Crystal record: AlNbO4 (Pbcn)

The starting structure is that of AlTaO4 (Pbcn), with Ta replaced by Nb.

r2SCAN: meta-GGA DFT (our DFT code), gave the structure
HSE06@PBE: hybrid DFT (GPAW), at the r2SCAN geometry
PBEsol: plane-wave DFT (our DFT code), relaxed for itself
MACE-MPA-0: machine-learned potential, relaxed for itself

Computing times, on virtual CPUs of a shared Intel Xeon (Granite Rapids) server
Method | k-points | One run
r2SCAN (our DFT code) | 5×2×4 | 88 s on 2 CPUs
r2SCAN (VASP) | 5×2×4 | not given
PBEsol (our DFT code) | 5×2×4 | 72 s on 1 CPU
r2SCAN+rVV10 (our DFT code) | 5×2×4 | 52 s on 1 CPU
HSE06@PBE (GPAW) | 3×1×2 | not given
MACE-MPA-0 | n/a | under 1 s on 1 CPU
One run is the wall time to compute the 24-atom cell from scratch, at fixed geometry with those k-points, plus any analysis of its bands, orbitals and charges, which differs between methods.

In r2SCAN, the valence edge lies off the points of symmetry and was only roughly located, which at times puts the hole mass 10% or more off.

data_AlNbO4
_symmetry_space_group_name_H-M 'Pbcn'
_symmetry_Int_Tables_number 60
_cell_length_a 4.478
_cell_length_b 11.298
_cell_length_c 4.76
_cell_angle_alpha 90
_cell_angle_beta 90
_cell_angle_gamma 90
loop_
_atom_site_label
_atom_site_fract_x
_atom_site_fract_y
_atom_site_fract_z
O1 0.2676 0.0572 0.0772
O2 0.2266 0.3131 0.0807
Al1 0 0.4338 0.25
Nb1 0 0.1669 0.25

Nb has 6 O at 1.91 to 2.10 Å; Al has 6 O at 1.88 to 1.92 Å.

At 0 K, PBEsol finds no imaginary vibration at the zone centre.

Property | Method and value
Band gap (eV) | r2SCAN gives 3.20, HSE06@PBE gives 4.75, PBEsol gives 2.75
Formation energy (eV/atom) | r2SCAN gives −3.076, PBEsol gives −2.875, MACE-MPA-0 gives −2.900
Volume per atom (Å³) | r2SCAN gives 10.03, PBEsol gives 10.02, MACE-MPA-0 gives 10.46
Bulk modulus (GPa) | PBEsol gives 242, MACE-MPA-0 gives 208
Harmonic-mean electron mass (m_e) | PBEsol gives 0.974
Harmonic-mean hole mass (m_e) | r2SCAN gives 1.48, PBEsol gives 1.43
Shear modulus (GPa) | PBEsol gives 116, MACE-MPA-0 gives 91

In r2SCAN the gap is indirect; the valence edge is mainly O p; the conduction edge is mainly Nb d.

A sample of this composition has been made, with a cell that fits C2/m (Powder Diffraction, 1991).